Relaxed structures: Sc2AlN3

Films of Sc2AlN3 with (110) faces were cut to different thicknesses. Each has the bulk's composition, and bare surfaces. Indices refer to the conventional cell of the ordered crystal (I4/mmm). On the cubic axes of the simpler crystal in which Sc and Al aren't told apart, (110) is of the type {100}. The in-plane lattice was held at the bulk's, and all atoms relaxed.

The (110) surface of Sc2AlN3 (I4/mmm), 4.4 Å film, relaxed in PBE:
12
Lattice="6.8959 -0.0001 0 -1.4161 4.1864 0 0 0 15.2096" pbc="T T F"
N 0 0 6.545
Sc 2.013 0.681 6.504
N 4.228 1.43 6.529
N 1.252 2.756 6.529
Sc 3.467 3.505 6.504
Al -0.708 2.093 6.707
Al 0 0 8.503
N 1.96 0.663 8.68
Sc 4.175 1.412 8.705
N -0.708 2.093 8.664
Sc 1.305 2.774 8.705
N 3.52 3.523 8.68

The (110) surface of Sc2AlN3 (I4/mmm), 6.6 Å film, relaxed in PBE:
18
Lattice="6.8959 -0.0001 0 -1.4161 4.1864 0 0 0 17.4193" pbc="T T F"
Sc 1.989 0.673 6.501
N 4.254 1.439 6.489
N 1.226 2.747 6.489
Sc 3.49 3.513 6.501
N 0 0 6.702
Al -0.708 2.093 6.757
Al 0 0 8.71
N 2.026 0.685 8.71
Sc 4.131 1.397 8.71
N -0.708 2.093 8.71
Sc 1.349 2.789 8.71
N 3.453 3.501 8.71
N 0 0 10.718
Al -0.708 2.093 10.662
Sc 1.989 0.673 10.918
N 4.254 1.439 10.93
N 1.226 2.747 10.93
Sc 3.49 3.513 10.918

The (110) surface of Sc2AlN3 (I4/mmm), 8.8 Å film, relaxed in PBE:
24
Lattice="6.8959 -0.0001 0 -1.4161 4.1864 0 0 0 19.6289" pbc="T T F"
Sc 1.975 0.668 6.508
N 4.27 1.444 6.507
N 1.21 2.742 6.507
Sc 3.504 3.518 6.508
N 0 0 6.733
Al -0.708 2.093 6.798
N 2.013 0.681 8.693
Sc 4.141 1.401 8.709
Sc 1.339 2.786 8.709
N 3.467 3.505 8.693
Al 0 0 8.755
N -0.708 2.093 8.804
N 0 0 10.825
Sc 2.047 0.692 10.92
N 4.175 1.412 10.936
Al -0.708 2.093 10.874
N 1.305 2.774 10.936
Sc 3.433 3.494 10.92
Al 0 0 12.831
N -0.708 2.093 12.895
N 1.918 0.649 13.122
Sc 4.212 1.425 13.121
Sc 1.267 2.761 13.121
N 3.562 3.538 13.122

The (110) surface of Sc2AlN3 (I4/mmm), 11.0 Å film, relaxed in PBE:
30
Lattice="6.8959 -0.0001 0 -1.4161 4.1864 0 0 0 21.8386" pbc="T T F"
Sc 1.977 0.669 6.51
N 4.267 1.443 6.507
N 1.213 2.743 6.507
Sc 3.503 3.518 6.51
N 0 0 6.735
Al -0.708 2.093 6.799
N 2.004 0.678 8.703
Sc 4.147 1.403 8.715
Sc 1.333 2.784 8.715
N 3.476 3.508 8.703
Al 0 0 8.755
N -0.708 2.093 8.805
N 0 0 10.919
Sc 2.024 0.685 10.919
N 4.199 1.42 10.919
Al -0.708 2.093 10.919
N 1.281 2.766 10.919
Sc 3.456 3.502 10.919
N -0.708 2.093 13.033
Al 0 0 13.084
N 2.004 0.678 13.136
Sc 4.147 1.403 13.124
Sc 1.333 2.784 13.124
N 3.476 3.508 13.136
Al -0.708 2.093 15.04
N 0 0 15.104
Sc 1.977 0.669 15.329
N 4.267 1.443 15.331
N 1.213 2.743 15.331
Sc 3.503 3.518 15.329
